Tetragonal Mg3Lu4Ga from first principles

Mg3Lu4Ga was modelled from Mg3Y4Ga (P4/mmm) by replacing Y by Lu.

Structure relaxed by r2SCAN in the program VASP. Also run on that structure: PBEsol+SOC (GPAW). Relaxed separately: PBEsol (VASP) and the machine-learned potential PET-OMAD-S.

Computing times, on virtual CPUs of a shared AMD EPYC server
Method | k-points | One run
r2SCAN (VASP) | 11×11×3 | not given
PBEsol (VASP) | 11×11×3 | not given
PBEsol+SOC (GPAW) | 11×11×3 | 2.2 min on 8 CPUs
r2SCAN-L (VASP) | 11×11×3 | not given
PET-OMAD-S | n/a | under 1 s on 1 CPU
One run is the wall time to compute the 8-atom cell from scratch, at fixed geometry with those k-points, plus any analysis of its bands, orbitals and charges, which differs between methods.

Optical values are for the mean permittivity over polarisations, from direct transitions, broadened by 0.1 eV or more, and lack excitons, local fields and phonons. They have a k-mesh of their own (18×18×6), which can leave them a few per cent off. Free electrons have Gaussian fillings of 0.2 eV here, and an assumed damping of 0.1 eV. In tests on known metals, the reflectance of orange or red light was typically 5 points off, but up to 30 in coloured ones such as copper and gold. In tests on known crystals, the index and extinction at 193 nm were typically 0.1 off, and at times 0.6. The density of states is a broadened average over interpolated bands, and can be 20% or more from the value at the Fermi level itself.

Property | Method and value
Formation energy (eV/atom) | r2SCAN gives −0.206, PBEsol gives −0.166, PET-OMAD-S gives −0.195
Volume per atom (Å³) | r2SCAN gives 24.34, PBEsol gives 23.63, PET-OMAD-S gives 23.51
Reflectance at 589 nm (%) | r2SCAN gives 59.4, PBEsol gives 56.7
Refractive index at 589 nm | r2SCAN gives 2.23, PBEsol gives 2.33
Extinction coefficient at 193 nm | r2SCAN gives 1.88, PBEsol gives 2.13
Bulk modulus (GPa) | PET-OMAD-S gives 52
Density of states at E_F (states/eV per atom) | r2SCAN gives 0.73, PBEsol gives 0.84, PBEsol+SOC gives 0.84

It has no band gap in r2SCAN, and the states at the Fermi level are mainly Lu d.

At 0 K, PET-OMAD-S finds no imaginary vibration in a supercell of 32 atoms.

The crystal is tetragonal (P4/mmm). Its primitive cell in extended XYZ format, in Å:
8
Lattice="-3.644 0 0 0 -3.644 0 0 0 14.6624" pbc="T T T"
Mg -1.822 -1.822 0
Mg -1.822 -1.822 3.776
Mg -1.822 -1.822 10.887
Ga -1.822 -1.822 7.331
Lu 0 0 1.908
Lu 0 0 12.755
Lu 0 0 5.684
Lu 0 0 8.979